Relaxed structures: Ga8Te3Se5

Biaxial strain was applied to Ga8Te3Se5 in the (0001) plane. Positive strain is tensile. The atoms and the rest of the lattice relaxed, so that the only stress is the imposed one.

Ga8Te3Se5 (P3m1), +1.5% biaxial strain in the (0001) plane, relaxed in r2SCAN+D3(BJ) (VASP):
{"group": "P3m1", "cell": {"a": 3.937, "c": 32.498}, "sites": [["Ga", "1b", "1/3", "2/3", 0.0804], ["Ga", "1b", "1/3", "2/3", 0.1554], ["Ga", "1b", "1/3", "2/3", 0.5987], ["Ga", "1b", "1/3", "2/3", 0.6734], ["Ga", "1c", "2/3", "1/3", 0.3339], ["Ga", "1c", "2/3", "1/3", 0.4082], ["Ga", "1c", "2/3", "1/3", 0.8392], ["Ga", "1c", "2/3", "1/3", 0.9143], ["Se", "1b", "1/3", "2/3", 0.8063], ["Se", "1b", "1/3", "2/3", 0.9473], ["Se", "1c", "2/3", "1/3", 0.0475], ["Se", "1c", "2/3", "1/3", 0.1885], ["Se", "1c", "2/3", "1/3", 0.7065], ["Te", "1b", "1/3", "2/3", 0.2934], ["Te", "1b", "1/3", "2/3", 0.4488], ["Te", "1c", "2/3", "1/3", 0.5583]]}

Ga8Te3Se5 (P3m1), +1.5% biaxial strain in the (0001) plane, relaxed in rev-vdW-DF2 (VASP):
{"group": "P3m1", "cell": {"a": 3.973, "c": 32.42}, "sites": [["Ga", "1b", "1/3", "2/3", 0.08], ["Ga", "1b", "1/3", "2/3", 0.156], ["Ga", "1b", "1/3", "2/3", 0.5978], ["Ga", "1b", "1/3", "2/3", 0.6735], ["Ga", "1c", "2/3", "1/3", 0.3337], ["Ga", "1c", "2/3", "1/3", 0.409], ["Ga", "1c", "2/3", "1/3", 0.8388], ["Ga", "1c", "2/3", "1/3", 0.9148], ["Se", "1b", "1/3", "2/3", 0.805], ["Se", "1b", "1/3", "2/3", 0.9485], ["Se", "1c", "2/3", "1/3", 0.0463], ["Se", "1c", "2/3", "1/3", 0.1899], ["Se", "1c", "2/3", "1/3", 0.7073], ["Te", "1b", "1/3", "2/3", 0.2925], ["Te", "1b", "1/3", "2/3", 0.4504], ["Te", "1c", "2/3", "1/3", 0.5566]]}

Ga8Te3Se5 (P3m1), +3% biaxial strain in the (0001) plane, relaxed in r2SCAN+D3(BJ) (VASP):
{"group": "P3m1", "cell": {"a": 3.995, "c": 32.191}, "sites": [["Ga", "1b", "1/3", "2/3", 0.0794], ["Ga", "1b", "1/3", "2/3", 0.1553], ["Ga", "1b", "1/3", "2/3", 0.5988], ["Ga", "1b", "1/3", "2/3", 0.6743], ["Ga", "1c", "2/3", "1/3", 0.3332], ["Ga", "1c", "2/3", "1/3", 0.4084], ["Ga", "1c", "2/3", "1/3", 0.8391], ["Ga", "1c", "2/3", "1/3", 0.915], ["Se", "1b", "1/3", "2/3", 0.8068], ["Se", "1b", "1/3", "2/3", 0.9474], ["Se", "1c", "2/3", "1/3", 0.0472], ["Se", "1c", "2/3", "1/3", 0.1878], ["Se", "1c", "2/3", "1/3", 0.7068], ["Te", "1b", "1/3", "2/3", 0.2931], ["Te", "1b", "1/3", "2/3", 0.4486], ["Te", "1c", "2/3", "1/3", 0.5588]]}

Ga8Te3Se5 (P3m1), +3% biaxial strain in the (0001) plane, relaxed in rev-vdW-DF2 (VASP):
{"group": "P3m1", "cell": {"a": 4.032, "c": 32.084}, "sites": [["Ga", "1b", "1/3", "2/3", 0.0793], ["Ga", "1b", "1/3", "2/3", 0.1562], ["Ga", "1b", "1/3", "2/3", 0.5977], ["Ga", "1b", "1/3", "2/3", 0.6743], ["Ga", "1c", "2/3", "1/3", 0.3331], ["Ga", "1c", "2/3", "1/3", 0.4093], ["Ga", "1c", "2/3", "1/3", 0.8384], ["Ga", "1c", "2/3", "1/3", 0.9153], ["Se", "1b", "1/3", "2/3", 0.8052], ["Se", "1b", "1/3", "2/3", 0.9486], ["Se", "1c", "2/3", "1/3", 0.0461], ["Se", "1c", "2/3", "1/3", 0.1895], ["Se", "1c", "2/3", "1/3", 0.7076], ["Te", "1b", "1/3", "2/3", 0.2923], ["Te", "1b", "1/3", "2/3", 0.4503], ["Te", "1c", "2/3", "1/3", 0.5569]]}

Ga8Te3Se5 (P3m1), +4.5% biaxial strain in the (0001) plane, relaxed in r2SCAN+D3(BJ) (VASP):
{"group": "P3m1", "cell": {"a": 4.053, "c": 31.922}, "sites": [["Ga", "1b", "1/3", "2/3", 0.0792], ["Ga", "1b", "1/3", "2/3", 0.1558], ["Ga", "1b", "1/3", "2/3", 0.5986], ["Ga", "1b", "1/3", "2/3", 0.6749], ["Ga", "1c", "2/3", "1/3", 0.333], ["Ga", "1c", "2/3", "1/3", 0.4089], ["Ga", "1c", "2/3", "1/3", 0.8384], ["Ga", "1c", "2/3", "1/3", 0.915], ["Se", "1b", "1/3", "2/3", 0.8066], ["Se", "1b", "1/3", "2/3", 0.9467], ["Se", "1c", "2/3", "1/3", 0.0475], ["Se", "1c", "2/3", "1/3", 0.1876], ["Se", "1c", "2/3", "1/3", 0.7066], ["Te", "1b", "1/3", "2/3", 0.2934], ["Te", "1b", "1/3", "2/3", 0.4486], ["Te", "1c", "2/3", "1/3", 0.5591]]}

Ga8Te3Se5 (P3m1), +4.5% biaxial strain in the (0001) plane, relaxed in rev-vdW-DF2 (VASP):
{"group": "P3m1", "cell": {"a": 4.09, "c": 31.787}, "sites": [["Ga", "1b", "1/3", "2/3", 0.0788], ["Ga", "1b", "1/3", "2/3", 0.1566], ["Ga", "1b", "1/3", "2/3", 0.5975], ["Ga", "1b", "1/3", "2/3", 0.6749], ["Ga", "1c", "2/3", "1/3", 0.3324], ["Ga", "1c", "2/3", "1/3", 0.4095], ["Ga", "1c", "2/3", "1/3", 0.8381], ["Ga", "1c", "2/3", "1/3", 0.9159], ["Se", "1b", "1/3", "2/3", 0.8055], ["Se", "1b", "1/3", "2/3", 0.9485], ["Se", "1c", "2/3", "1/3", 0.0463], ["Se", "1c", "2/3", "1/3", 0.1893], ["Se", "1c", "2/3", "1/3", 0.7076], ["Te", "1b", "1/3", "2/3", 0.2921], ["Te", "1b", "1/3", "2/3", 0.4501], ["Te", "1c", "2/3", "1/3", 0.5571]]}

Ga8Te3Se5 (P3m1), +4.5% biaxial strain in the (0001) plane, other dimensions held, relaxed in r2SCAN+D3(BJ) (VASP) (doubtful):
{"group": "P3m1", "cell": {"a": 4.053, "c": 32.779}, "sites": [["Ga", "1b", "1/3", "2/3", 0.0798], ["Ga", "1b", "1/3", "2/3", 0.1546], ["Ga", "1b", "1/3", "2/3", 0.5999], ["Ga", "1b", "1/3", "2/3", 0.6744], ["Ga", "1c", "2/3", "1/3", 0.3334], ["Ga", "1c", "2/3", "1/3", 0.4076], ["Ga", "1c", "2/3", "1/3", 0.8395], ["Ga", "1c", "2/3", "1/3", 0.9144], ["Se", "1b", "1/3", "2/3", 0.8083], ["Se", "1b", "1/3", "2/3", 0.9455], ["Se", "1c", "2/3", "1/3", 0.0487], ["Se", "1c", "2/3", "1/3", 0.1859], ["Se", "1c", "2/3", "1/3", 0.7056], ["Te", "1b", "1/3", "2/3", 0.2947], ["Te", "1b", "1/3", "2/3", 0.4464], ["Te", "1c", "2/3", "1/3", 0.5613]]}

Ga8Te3Se5 (P3m1), +4.5% biaxial strain in the (0001) plane, other dimensions held, relaxed in rev-vdW-DF2 (VASP):
{"group": "P3m1", "cell": {"a": 4.09, "c": 32.729}, "sites": [["Ga", "1b", "1/3", "2/3", 0.0798], ["Ga", "1b", "1/3", "2/3", 0.1556], ["Ga", "1b", "1/3", "2/3", 0.5984], ["Ga", "1b", "1/3", "2/3", 0.6739], ["Ga", "1c", "2/3", "1/3", 0.3335], ["Ga", "1c", "2/3", "1/3", 0.4087], ["Ga", "1c", "2/3", "1/3", 0.8389], ["Ga", "1c", "2/3", "1/3", 0.9148], ["Se", "1b", "1/3", "2/3", 0.807], ["Se", "1b", "1/3", "2/3", 0.9468], ["Se", "1c", "2/3", "1/3", 0.0479], ["Se", "1c", "2/3", "1/3", 0.1877], ["Se", "1c", "2/3", "1/3", 0.7059], ["Te", "1b", "1/3", "2/3", 0.2941], ["Te", "1b", "1/3", "2/3", 0.4483], ["Te", "1c", "2/3", "1/3", 0.5589]]}
